Relaxed structures: MgGeP2

The amount of Ag in MgGeP2 was varied, by putting it in place of one Mg atom in cells of 64, 40 and 16 atoms. In each cell the atoms and the lattice relaxed.

Ag substituting for Mg in MgGeP2 (I-42d), 6.25% Ag, spin-polarized, relaxed in r2SCAN (our DFT code):
{"group": "I-4", "cell": {"a": 11.55, "c": 21.1}, "sites": [["Ag", "2a", 0, 0, 0], ["Ge", "2c", 0, 0.5, 0.25], ["Ge", "2d", 0, 0.5, 0.75], ["Ge", "4e", 0, 0, 0.2493], ["Ge", "8g", 0.0002, 0.7508, 0.1235], ["Ge", "8g", 0.0008, 0.2501, 0.6255], ["Ge", "8g", 0.2483, 0.7509, 0.5001], ["Mg", "2b", 0, 0, 0.5], ["Mg", "4f", 0, 0.5, 0.5001], ["Mg", "8g", 0.0004, 0.2501, 0.3742], ["Mg", "8g", 0.0009, 0.2475, 0.8771], ["Mg", "8g", 0.2498, 0.7501, 0.2499], ["P", "8g", 0.1091, 0.3739, 0.1872], ["P", "8g", 0.1091, 0.8747, 0.688], ["P", "8g", 0.1096, 0.8748, 0.1869], ["P", "8g", 0.1115, 0.3762, 0.687], ["P", "8g", 0.124, 0.1399, 0.0593], ["P", "8g", 0.124, 0.6409, 0.5627], ["P", "8g", 0.1249, 0.1392, 0.5631], ["P", "8g", 0.1258, 0.6397, 0.0623]]}

Ag substituting for Mg in MgGeP2 (I-42d), 6.25% Ag, spin-polarized, relaxed in PBEsol (our DFT code):
{"group": "I-4", "cell": {"a": 11.545, "c": 20.979}, "sites": [["Ag", "2a", 0, 0, 0], ["Ge", "2c", 0, 0.5, 0.25], ["Ge", "2d", 0, 0.5, 0.75], ["Ge", "4e", 0, 0, 0.2494], ["Ge", "8g", 0.0002, 0.7513, 0.1234], ["Ge", "8g", 0.0008, 0.2502, 0.6254], ["Ge", "8g", 0.2488, 0.7504, 0.5], ["Mg", "2b", 0, 0, 0.5], ["Mg", "4f", 0, 0.5, 0], ["Mg", "8g", 0.0005, 0.2503, 0.3741], ["Mg", "8g", 0.0008, 0.2471, 0.8772], ["Mg", "8g", 0.2498, 0.7501, 0.25], ["P", "8g", 0.1092, 0.3737, 0.1871], ["P", "8g", 0.1093, 0.8746, 0.688], ["P", "8g", 0.1099, 0.8748, 0.1871], ["P", "8g", 0.1118, 0.3764, 0.6869], ["P", "8g", 0.1226, 0.1382, 0.0588], ["P", "8g", 0.1241, 0.6405, 0.5626], ["P", "8g", 0.1252, 0.1393, 0.5631], ["P", "8g", 0.1258, 0.6396, 0.0623]]}

Ag substituting for Mg in MgGeP2 (I-42d), 6.25% Ag, spin-polarized, relaxed in HSE06 (our DFT code):
{"group": "I-4", "cell": {"a": 11.54, "c": 21.119}, "sites": [["Ag", "2a", 0, 0, 0], ["Ge", "2c", 0, 0.5, 0.25], ["Ge", "2d", 0, 0.5, 0.75], ["Ge", "4e", 0, 0, 0.2492], ["Ge", "8g", 0.0002, 0.7506, 0.1234], ["Ge", "8g", 0.0009, 0.25, 0.6256], ["Ge", "8g", 0.2479, 0.7513, 0.5003], ["Mg", "2b", 0, 0, 0.5], ["Mg", "4f", 0, 0.5, 0.5002], ["Mg", "8g", 0.0003, 0.2501, 0.374], ["Mg", "8g", 0.0007, 0.2476, 0.8771], ["Mg", "8g", 0.2498, 0.2498, 0.7502], ["P", "8g", 0.109, 0.8747, 0.6881], ["P", "8g", 0.109, 0.3738, 0.1872], ["P", "8g", 0.1095, 0.8748, 0.1868], ["P", "8g", 0.1115, 0.3762, 0.687], ["P", "8g", 0.1239, 0.6411, 0.5628], ["P", "8g", 0.1244, 0.1406, 0.0592], ["P", "8g", 0.1248, 0.1392, 0.5631], ["P", "8g", 0.1259, 0.6394, 0.0623]]}

Ag substituting for Mg in MgGeP2 (I-42d), 10% Ag, spin-polarized, relaxed in r2SCAN (our DFT code):
{"group": "I-4", "cell": {"a": 12.919, "c": 10.523}, "sites": [["Ag", "2d", 0, 0.5, 0.75], ["Ge", "2a", 0, 0, 0], ["Ge", "2c", 0, 0.5, 0.25], ["Ge", "8g", 0.0996, 0.6994, 0.5035], ["Ge", "8g", 0.1015, 0.1972, 0.7506], ["Mg", "2b", 0, 0, 0.5], ["Mg", "8g", 0.0978, 0.698, 0.9946], ["Mg", "8g", 0.1005, 0.2015, 0.2495], ["P", "8g", 0.0377, 0.8571, 0.874], ["P", "8g", 0.0435, 0.3379, 0.6327], ["P", "8g", 0.0562, 0.3629, 0.1234], ["P", "8g", 0.0605, 0.8425, 0.3768], ["P", "8g", 0.2388, 0.2537, 0.8769]]}

Ag substituting for Mg in MgGeP2 (I-42d), 10% Ag, spin-polarized, relaxed in PBEsol (our DFT code) (doubtful):
{"group": "I-4", "cell": {"a": 12.909, "c": 10.463}, "sites": [["Ag", "2d", 0, 0.5, 0.75], ["Ge", "2a", 0, 0, 0], ["Ge", "2c", 0, 0.5, 0.25], ["Ge", "8g", 0.0995, 0.6989, 0.5037], ["Ge", "8g", 0.1015, 0.1981, 0.75], ["Mg", "2b", 0, 0, 0.5], ["Mg", "8g", 0.0978, 0.6978, 0.9946], ["Mg", "8g", 0.1003, 0.2011, 0.25], ["P", "8g", 0.0377, 0.8568, 0.8738], ["P", "8g", 0.0431, 0.34, 0.6335], ["P", "8g", 0.0561, 0.3625, 0.1239], ["P", "8g", 0.0608, 0.8426, 0.3774], ["P", "8g", 0.2389, 0.2537, 0.8771]]}

Ag substituting for Mg in MgGeP2 (I-42d), 10% Ag, spin-polarized, relaxed in HSE06 (our DFT code):
{"group": "I-4", "cell": {"a": 12.911, "c": 10.529}, "sites": [["Ag", "2d", 0, 0.5, 0.75], ["Ge", "2a", 0, 0, 0], ["Ge", "2c", 0, 0.5, 0.25], ["Ge", "8g", 0.0996, 0.6997, 0.5036], ["Ge", "8g", 0.1017, 0.1966, 0.7513], ["Mg", "2b", 0, 0, 0.5], ["Mg", "8g", 0.0978, 0.6977, 0.994], ["Mg", "8g", 0.1006, 0.2015, 0.2492], ["P", "8g", 0.0376, 0.8573, 0.8741], ["P", "8g", 0.0434, 0.337, 0.6333], ["P", "8g", 0.0563, 0.3631, 0.1231], ["P", "8g", 0.0604, 0.8426, 0.3766], ["P", "8g", 0.239, 0.2536, 0.8772]]}

Ag substituting for Mg in MgGeP2 (I-42d), 25% Ag, relaxed in r2SCAN (our DFT code):
16
Lattice="2.8975 2.8915 5.1957 -2.8975 -2.8915 5.1957 5.8057 -5.7937 0" pbc="T T T"
P 4.192 -4.342 1.281
P 1.628 -1.462 1.35
Mg 5.803 -2.9 2.608
Ge 2.9 -0.003 2.615
P 4.364 -7.096 3.849
P 1.447 -4.486 3.849
P 4.362 -1.263 3.903
P 1.438 1.257 3.903
Ge 0.01 -5.766 5.196
Mg 2.892 -2.856 5.2
Ge -0.004 -0.022 5.196
Mg 2.908 2.851 5.2
P 4.517 -4.349 6.477
P 1.275 -1.435 6.545
Ge 5.803 -2.9 7.785
Ag 2.9 -0.003 7.783

Ag substituting for Mg in MgGeP2 (I-42d), 25% Ag, relaxed in PBEsol (our DFT code):
16
Lattice="2.8897 2.8747 5.1818 -2.8897 -2.8747 5.1818 5.8006 -5.7707 0" pbc="T T T"
P 4.189 -4.323 1.276
P 1.608 -1.47 1.354
Ge 2.906 -5.765 2.591
Mg 5.795 -2.891 2.599
Ge 2.895 -0.005 2.604
P 4.375 -7.088 3.831
P 1.436 -4.443 3.831
P 4.357 -1.265 3.888
P 1.433 1.254 3.888
Ge 0.012 -5.731 5.181
Mg 2.891 -2.843 5.191
Ge -0.002 -0.03 5.181
Mg 2.899 2.833 5.191
P 4.512 -4.333 6.458
P 1.292 -1.415 6.536
Ag 2.895 -0.005 7.763

Ag substituting for Mg in MgGeP2 (I-42d), 25% Ag, relaxed in LDA (GPAW):
16
Lattice="2.8585 2.8456 5.1813 -2.8585 -2.8456 5.1813 5.7389 -5.7132 0" pbc="T T T"
P 4.151 -4.277 1.278
P 1.573 -1.454 1.351
Ge 2.875 -5.708 2.593
Mg 5.733 -2.862 2.599
Ge 2.864 -0.005 2.602
P 4.332 -7.029 3.831
P 1.418 -4.386 3.831
P 4.31 -1.263 3.888
P 1.418 1.252 3.888
Ge 0.009 -5.669 5.181
Mg 2.864 -2.821 5.189
Ge 0.002 -0.033 5.181
Mg 2.864 2.81 5.189
P 4.457 -4.293 6.459
P 1.296 -1.403 6.532
Ag 2.864 -0.005 7.765

Ag substituting for Mg in MgGeP2 (I-42d), 25% Ag, relaxed in r2SCAN+D3(BJ) (VASP):
16
Lattice="2.8838 2.8783 5.162 -2.8838 -2.8783 5.162 5.7783 -5.7674 0" pbc="T T T"
P 4.178 -4.324 1.274
P 1.611 -1.458 1.339
Mg 5.776 -2.886 2.588
Ge 2.886 -0.003 2.593
P 4.342 -7.071 3.831
P 1.442 -4.458 3.831
P 4.343 -1.264 3.874
P 1.43 1.258 3.874
Ge 0.009 -5.741 5.161
Mg 2.881 -2.842 5.166
Ge -0.004 -0.021 5.161
Mg 2.892 2.836 5.166
P 4.49 -4.327 6.436
P 1.279 -1.425 6.501
Ge 5.776 -2.886 7.737
Ag 2.886 -0.003 7.736
